Relaxed structures: Y4AsP2Se

In Y4AsP2Se, every P atom was replaced by C, N or Sb. Each began in the structure of Y4AsP2Se, and the atoms and the lattice relaxed within its symmetry.

Y4AsP2Se (P2/m), relaxed in PBEsol (our DFT code):
{"group": "P2/m", "cell": {"a": 6.924, "b": 3.997, "c": 6.949, "beta": 109.32}, "sites": [["As", "1a", 0, 0, 0], ["P", "1f", 0, 0.5, 0.5], ["P", "1g", 0.5, 0, 0.5], ["Se", "1e", 0.5, 0.5, 0], ["Y", "2m", 0.2415, 0, 0.7366], ["Y", "2n", 0.2499, 0.5, 0.2596]]}

Y4AsP2Se (P2/m), relaxed in MS-PBEl (VASP):
{"group": "P2/m", "cell": {"a": 7.032, "b": 4.059, "c": 7.055, "beta": 109.31}, "sites": [["As", "1a", 0, 0, 0], ["P", "1f", 0, 0.5, 0.5], ["P", "1g", 0.5, 0, 0.5], ["Se", "1e", 0.5, 0.5, 0], ["Y", "2m", 0.2401, 0, 0.7354], ["Y", "2n", 0.2491, 0.5, 0.2599]]}

Y4AsP2Se (P2/m), relaxed in r2SCAN+SOC (our DFT code):
{"group": "P2/m", "cell": {"a": 7.013, "b": 4.048, "c": 7.036, "beta": 109.32}, "sites": [["As", "1a", 0, 0, 0], ["P", "1f", 0, 0.5, 0.5], ["P", "1g", 0.5, 0, 0.5], ["Se", "1e", 0.5, 0.5, 0], ["Y", "2m", 0.2406, 0, 0.7359], ["Y", "2n", 0.2491, 0.5, 0.2596]]}

Y4AsP2Se (P2/m), relaxed in HSE06 (our DFT code):
{"group": "P2/m", "cell": {"a": 6.992, "b": 4.037, "c": 7.017, "beta": 109.4}, "sites": [["As", "1a", 0, 0, 0], ["P", "1f", 0, 0.5, 0.5], ["P", "1g", 0.5, 0, 0.5], ["Se", "1e", 0.5, 0.5, 0], ["Y", "2m", 0.2409, 0, 0.736], ["Y", "2n", 0.2492, 0.5, 0.2599]]}

Y4AsP2Se (P2/m), relaxed in LDA (CP2K):
{"group": "P2/m", "cell": {"a": 6.858, "b": 3.959, "c": 6.882, "beta": 109.33}, "sites": [["As", "1a", 0, 0, 0], ["P", "1f", 0, 0.5, 0.5], ["P", "1g", 0.5, 0, 0.5], ["Se", "1e", 0.5, 0.5, 0], ["Y", "2m", 0.2418, 0, 0.737], ["Y", "2n", 0.2497, 0.5, 0.2592]]}

Y4AsC2Se (P2/m), relaxed in PBEsol (our DFT code):
{"group": "P2/m", "cell": {"a": 6.456, "b": 3.692, "c": 6.879, "beta": 108.07}, "sites": [["As", "1a", 0, 0, 0], ["C", "1f", 0, 0.5, 0.5], ["C", "1g", 0.5, 0, 0.5], ["Se", "1e", 0.5, 0.5, 0], ["Y", "2m", 0.2327, 0, 0.7057], ["Y", "2n", 0.2644, 0.5, 0.2923]]}

Y4AsC2Se (P2/m), relaxed in r2SCAN+SOC (our DFT code):
{"group": "P2/m", "cell": {"a": 6.547, "b": 3.739, "c": 6.945, "beta": 108.18}, "sites": [["As", "1a", 0, 0, 0], ["C", "1f", 0, 0.5, 0.5], ["C", "1g", 0.5, 0, 0.5], ["Se", "1e", 0.5, 0.5, 0], ["Y", "2m", 0.2316, 0, 0.7053], ["Y", "2n", 0.2642, 0.5, 0.2923]]}

Y4AsC2Se (P2/m), relaxed in HSE06 (our DFT code):
{"group": "P2/m", "cell": {"a": 6.514, "b": 3.715, "c": 6.964, "beta": 107.91}, "sites": [["As", "1a", 0, 0, 0], ["C", "1f", 0, 0.5, 0.5], ["C", "1g", 0.5, 0, 0.5], ["Se", "1e", 0.5, 0.5, 0], ["Y", "2m", 0.2312, 0, 0.7037], ["Y", "2n", 0.2661, 0.5, 0.2954]]}

Y4AsC2Se (P2/m), relaxed in LDA (CP2K):
{"group": "P2/m", "cell": {"a": 6.394, "b": 3.658, "c": 6.799, "beta": 108.12}, "sites": [["As", "1a", 0, 0, 0], ["C", "1f", 0, 0.5, 0.5], ["C", "1g", 0.5, 0, 0.5], ["Se", "1e", 0.5, 0.5, 0], ["Y", "2m", 0.2329, 0, 0.7063], ["Y", "2n", 0.2642, 0.5, 0.2916]]}

Y4AsN2Se (P2/m), relaxed in PBEsol (our DFT code):
{"group": "P2/m", "cell": {"a": 6.364, "b": 3.668, "c": 6.657, "beta": 108.51}, "sites": [["As", "1a", 0, 0, 0], ["N", "1f", 0, 0.5, 0.5], ["N", "1g", 0.5, 0, 0.5], ["Se", "1e", 0.5, 0.5, 0], ["Y", "2m", 0.2321, 0, 0.7058], ["Y", "2n", 0.2613, 0.5, 0.2908]]}

Y4AsN2Se (P2/m), relaxed in r2SCAN+SOC (our DFT code):
{"group": "P2/m", "cell": {"a": 6.444, "b": 3.714, "c": 6.704, "beta": 108.62}, "sites": [["As", "1a", 0, 0, 0], ["N", "1f", 0, 0.5, 0.5], ["N", "1g", 0.5, 0, 0.5], ["Se", "1e", 0.5, 0.5, 0], ["Y", "2m", 0.2317, 0, 0.7063], ["Y", "2n", 0.2604, 0.5, 0.2899]]}

Y4AsN2Se (P2/m), relaxed in HSE06 (our DFT code):
{"group": "P2/m", "cell": {"a": 6.418, "b": 3.702, "c": 6.691, "beta": 108.6}, "sites": [["As", "1a", 0, 0, 0], ["N", "1f", 0, 0.5, 0.5], ["N", "1g", 0.5, 0, 0.5], ["Se", "1e", 0.5, 0.5, 0], ["Y", "2m", 0.2317, 0, 0.7063], ["Y", "2n", 0.2606, 0.5, 0.2901]]}

Y4AsN2Se (P2/m), relaxed in LDA (CP2K):
{"group": "P2/m", "cell": {"a": 6.31, "b": 3.636, "c": 6.588, "beta": 108.53}, "sites": [["As", "1a", 0, 0, 0], ["N", "1f", 0, 0.5, 0.5], ["N", "1g", 0.5, 0, 0.5], ["Se", "1e", 0.5, 0.5, 0], ["Y", "2m", 0.2322, 0, 0.7061], ["Y", "2n", 0.2612, 0.5, 0.2904]]}

Y4AsSb2Se (P2/m), relaxed in PBEsol (our DFT code):
{"group": "P2/m", "cell": {"a": 7.239, "b": 4.181, "c": 7.271, "beta": 109.33}, "sites": [["As", "1a", 0, 0, 0], ["Sb", "1f", 0, 0.5, 0.5], ["Sb", "1g", 0.5, 0, 0.5], ["Se", "1e", 0.5, 0.5, 0], ["Y", "2m", 0.2495, 0, 0.7623], ["Y", "2n", 0.2409, 0.5, 0.2347]]}

Y4AsSb2Se (P2/m), relaxed in MS-PBEl (VASP):
{"group": "P2/m", "cell": {"a": 7.345, "b": 4.242, "c": 7.377, "beta": 109.31}, "sites": [["As", "1a", 0, 0, 0], ["Sb", "1f", 0, 0.5, 0.5], ["Sb", "1g", 0.5, 0, 0.5], ["Se", "1e", 0.5, 0.5, 0], ["Y", "2m", 0.2479, 0, 0.7601], ["Y", "2n", 0.2405, 0.5, 0.2359]]}

Y4AsSb2Se (P2/m), relaxed in r2SCAN+SOC (our DFT code):
{"group": "P2/m", "cell": {"a": 7.342, "b": 4.24, "c": 7.361, "beta": 109.35}, "sites": [["As", "1a", 0, 0, 0], ["Sb", "1f", 0, 0.5, 0.5], ["Sb", "1g", 0.5, 0, 0.5], ["Se", "1e", 0.5, 0.5, 0], ["Y", "2m", 0.248, 0, 0.7603], ["Y", "2n", 0.2406, 0.5, 0.236]]}

Y4AsSb2Se (P2/m), relaxed in HSE06 (our DFT code):
{"group": "P2/m", "cell": {"a": 7.323, "b": 4.229, "c": 7.342, "beta": 109.43}, "sites": [["As", "1a", 0, 0, 0], ["Sb", "1f", 0, 0.5, 0.5], ["Sb", "1g", 0.5, 0, 0.5], ["Se", "1e", 0.5, 0.5, 0], ["Y", "2m", 0.2479, 0, 0.7603], ["Y", "2n", 0.2407, 0.5, 0.2361]]}

Y4AsSb2Se (P2/m), relaxed in LDA (CP2K):
{"group": "P2/m", "cell": {"a": 7.167, "b": 4.139, "c": 7.199, "beta": 109.34}, "sites": [["As", "1a", 0, 0, 0], ["Sb", "1f", 0, 0.5, 0.5], ["Sb", "1g", 0.5, 0, 0.5], ["Se", "1e", 0.5, 0.5, 0], ["Y", "2m", 0.2495, 0, 0.7624], ["Y", "2n", 0.2408, 0.5, 0.2347]]}
